Relaxed structures: ZrTa2C3

A uniaxial stress strained ZrTa2C3 along [0001]. Positive strain is tensile. Indices refer to the conventional cell of the ordered crystal (P-3m1). On the cubic axes of the simpler crystal in which Zr and Ta aren't told apart, [0001] is of the type <111>. The atoms and the rest of the lattice relaxed, so that the only stress is the imposed one.

ZrTa2C3 (P-3m1), relaxed in optB88-vdW (VASP):
{"group": "P-3m1", "cell": {"a": 3.218, "c": 7.896}, "sites": [["C", "1a", 0, 0, 0], ["C", "2d", "1/3", "2/3", 0.3216], ["Ta", "2d", "1/3", "2/3", 0.8377], ["Zr", "1b", 0, 0, 0.5]]}

ZrTa2C3 (P-3m1), relaxed in r2SCAN+SOC (our DFT code):
{"group": "P-3m1", "cell": {"a": 3.205, "c": 7.869}, "sites": [["C", "1a", 0, 0, 0], ["C", "2d", "1/3", "2/3", 0.3208], ["Ta", "2d", "1/3", "2/3", 0.838], ["Zr", "1b", 0, 0, 0.5]]}

ZrTa2C3 (P-3m1), +0.8% uniaxial strain along [0001], relaxed in r2SCAN (our DFT code):
{"group": "P-3m1", "cell": {"a": 3.2, "c": 7.934}, "sites": [["C", "1a", 0, 0, 0], ["C", "2d", "1/3", "2/3", 0.3206], ["Ta", "2d", "1/3", "2/3", 0.8378], ["Zr", "1b", 0, 0, 0.5]]}

ZrTa2C3 (P-3m1), +0.8% uniaxial strain along [0001], relaxed in PBEsol (our DFT code):
{"group": "P-3m1", "cell": {"a": 3.18, "c": 7.888}, "sites": [["C", "1a", 0, 0, 0], ["C", "2d", "1/3", "2/3", 0.3212], ["Ta", "2d", "1/3", "2/3", 0.8375], ["Zr", "1b", 0, 0, 0.5]]}

ZrTa2C3 (P-3m1), +0.8% uniaxial strain along [0001], relaxed in optB88-vdW (VASP):
{"group": "P-3m1", "cell": {"a": 3.211, "c": 7.962}, "sites": [["C", "1a", 0, 0, 0], ["C", "2d", "1/3", "2/3", 0.3214], ["Ta", "2d", "1/3", "2/3", 0.8375], ["Zr", "1b", 0, 0, 0.5]]}

ZrTa2C3 (P-3m1), +0.8% uniaxial strain along [0001], relaxed in r2SCAN+SOC (our DFT code):
{"group": "P-3m1", "cell": {"a": 3.199, "c": 7.932}, "sites": [["C", "1a", 0, 0, 0], ["C", "2d", "1/3", "2/3", 0.3205], ["Ta", "2d", "1/3", "2/3", 0.8378], ["Zr", "1b", 0, 0, 0.5]]}

ZrTa2C3 (P-3m1), +1.6% uniaxial strain along [0001], relaxed in r2SCAN (our DFT code):
{"group": "P-3m1", "cell": {"a": 3.194, "c": 7.997}, "sites": [["C", "1a", 0, 0, 0], ["C", "2d", "1/3", "2/3", 0.3204], ["Ta", "2d", "1/3", "2/3", 0.8376], ["Zr", "1b", 0, 0, 0.5]]}

ZrTa2C3 (P-3m1), +1.6% uniaxial strain along [0001], relaxed in PBEsol (our DFT code):
{"group": "P-3m1", "cell": {"a": 3.173, "c": 7.95}, "sites": [["C", "1a", 0, 0, 0], ["C", "2d", "1/3", "2/3", 0.321], ["Ta", "2d", "1/3", "2/3", 0.8374], ["Zr", "1b", 0, 0, 0.5]]}

ZrTa2C3 (P-3m1), +1.6% uniaxial strain along [0001], relaxed in optB88-vdW (VASP):
{"group": "P-3m1", "cell": {"a": 3.205, "c": 8.025}, "sites": [["C", "1a", 0, 0, 0], ["C", "2d", "1/3", "2/3", 0.3211], ["Ta", "2d", "1/3", "2/3", 0.8373], ["Zr", "1b", 0, 0, 0.5]]}

ZrTa2C3 (P-3m1), +1.6% uniaxial strain along [0001], relaxed in r2SCAN+SOC (our DFT code):
{"group": "P-3m1", "cell": {"a": 3.193, "c": 7.995}, "sites": [["C", "1a", 0, 0, 0], ["C", "2d", "1/3", "2/3", 0.3203], ["Ta", "2d", "1/3", "2/3", 0.8376], ["Zr", "1b", 0, 0, 0.5]]}

ZrTa2C3 (P-3m1), +2.4% uniaxial strain along [0001], relaxed in r2SCAN (our DFT code):
{"group": "P-3m1", "cell": {"a": 3.189, "c": 8.06}, "sites": [["C", "1a", 0, 0, 0], ["C", "2d", "1/3", "2/3", 0.3202], ["Ta", "2d", "1/3", "2/3", 0.8374], ["Zr", "1b", 0, 0, 0.5]]}

ZrTa2C3 (P-3m1), +2.4% uniaxial strain along [0001], relaxed in PBEsol (our DFT code):
{"group": "P-3m1", "cell": {"a": 3.167, "c": 8.013}, "sites": [["C", "1a", 0, 0, 0], ["C", "2d", "1/3", "2/3", 0.3208], ["Ta", "2d", "1/3", "2/3", 0.8372], ["Zr", "1b", 0, 0, 0.5]]}

ZrTa2C3 (P-3m1), +2.4% uniaxial strain along [0001], relaxed in optB88-vdW (VASP):
{"group": "P-3m1", "cell": {"a": 3.199, "c": 8.088}, "sites": [["C", "1a", 0, 0, 0], ["C", "2d", "1/3", "2/3", 0.3209], ["Ta", "2d", "1/3", "2/3", 0.8371], ["Zr", "1b", 0, 0, 0.5]]}

ZrTa2C3 (P-3m1), +2.4% uniaxial strain along [0001], relaxed in r2SCAN+SOC (our DFT code):
{"group": "P-3m1", "cell": {"a": 3.187, "c": 8.058}, "sites": [["C", "1a", 0, 0, 0], ["C", "2d", "1/3", "2/3", 0.3201], ["Ta", "2d", "1/3", "2/3", 0.8374], ["Zr", "1b", 0, 0, 0.5]]}

ZrTa2C3 (P-3m1), +2.4% uniaxial strain along [0001], other dimensions held, relaxed in r2SCAN (our DFT code):
{"group": "P-3m1", "cell": {"a": 3.206, "c": 8.06}, "sites": [["C", "1a", 0, 0, 0], ["C", "2d", "1/3", "2/3", 0.3201], ["Ta", "2d", "1/3", "2/3", 0.8375], ["Zr", "1b", 0, 0, 0.5]]}

ZrTa2C3 (P-3m1), +2.4% uniaxial strain along [0001], other dimensions held, relaxed in PBEsol (our DFT code):
{"group": "P-3m1", "cell": {"a": 3.186, "c": 8.013}, "sites": [["C", "1a", 0, 0, 0], ["C", "2d", "1/3", "2/3", 0.3207], ["Ta", "2d", "1/3", "2/3", 0.8374], ["Zr", "1b", 0, 0, 0.5]]}

ZrTa2C3 (P-3m1), +2.4% uniaxial strain along [0001], other dimensions held, relaxed in optB88-vdW (VASP):
{"group": "P-3m1", "cell": {"a": 3.217, "c": 8.088}, "sites": [["C", "1a", 0, 0, 0], ["C", "2d", "1/3", "2/3", 0.3208], ["Ta", "2d", "1/3", "2/3", 0.8372], ["Zr", "1b", 0, 0, 0.5]]}

ZrTa2C3 (P-3m1), +2.4% uniaxial strain along [0001], other dimensions held, relaxed in r2SCAN+SOC (our DFT code):
{"group": "P-3m1", "cell": {"a": 3.205, "c": 8.058}, "sites": [["C", "1a", 0, 0, 0], ["C", "2d", "1/3", "2/3", 0.32], ["Ta", "2d", "1/3", "2/3", 0.8375], ["Zr", "1b", 0, 0, 0.5]]}
